Computed properties of Sc4TeS3Se (P-1)

Sc4TeS3Se was modelled from Sc4Te4Se (C2/m) by replacing 75% of the Te by S in an ordered pattern.

How was it computed?
VASP relaxed the cell in r2SCAN, with PBE PAW potentials (S, Sc_sv, Se, Te), a 450 eV cutoff, Gaussian smearing of 0.1 eV. A copy was also relaxed with PBEsol (Quantum ESPRESSO).

Computing times, on virtual CPUs of a shared Intel Xeon server
Method | k-points | One run
r2SCAN (VASP) | 5×5×4 | not given
r2SCAN (GPAW) | 5×5×4 | 1.7 h on 8 CPUs
PBEsol (Quantum ESPRESSO) | 5×5×4 | not given
One run is the wall time to compute the 18-atom cell from scratch, at fixed geometry with those k-points, plus any analysis of its bands, orbitals and charges, which differs between methods.

The formation energy's elemental references include the S8 molecule. The density of states is a broadened average over interpolated bands, and can be 20% or more from the value at the Fermi level itself.

Where are the atoms?
The crystal is triclinic (P-1). Its primitive cell in fractional coordinates:
a, b, c = 6.582, 7.523, 8.626 Å; α, β, γ = 102.42°, 81.65°, 73.24°
Sc 0.8929 0.9594 0.7103
Sc 0.8852 0.4446 0.6847
Sc 0.1148 0.0554 0.3153
Sc 0.1071 0.5406 0.2897
Sc 0.315 0.1408 0.8813
Sc 0.3232 0.6464 0.9036
Sc 0.6768 0.8536 0.0964
Sc 0.685 0.3592 0.1187
Se 0.0027 0.0018 0.0078
Se 0.9973 0.4982 0.9922
S 0.3937 0.7004 0.1945
S 0.3947 0.1959 0.1787
S 0.6053 0.3041 0.8213
S 0.6063 0.7996 0.8055
S 0.8245 0.391 0.3904
S 0.1755 0.109 0.6096
Te 0.7636 0.9139 0.4113
Te 0.2364 0.5861 0.5887

What does the calculation predict?
Property | r2SCAN | PBEsol
Formation energy (eV/atom) | −1.968 | −1.803
Volume per atom (Å³) | 21.64 | 20.59
Density of states within 0.4 eV of E_F (states/eV per atom) | 0.44 | 0.42

It has no band gap in r2SCAN, and the states at the Fermi level are mainly Sc d.

What is known of its stability?
At 0 K, the machine-learned potential MACE-MPA-0 finds no imaginary vibration in a supercell of 36 atoms. Its r2SCAN energy of mixing from Sc4Te4Se and Sc4S4Se in the C2/m structure is +12 meV/atom.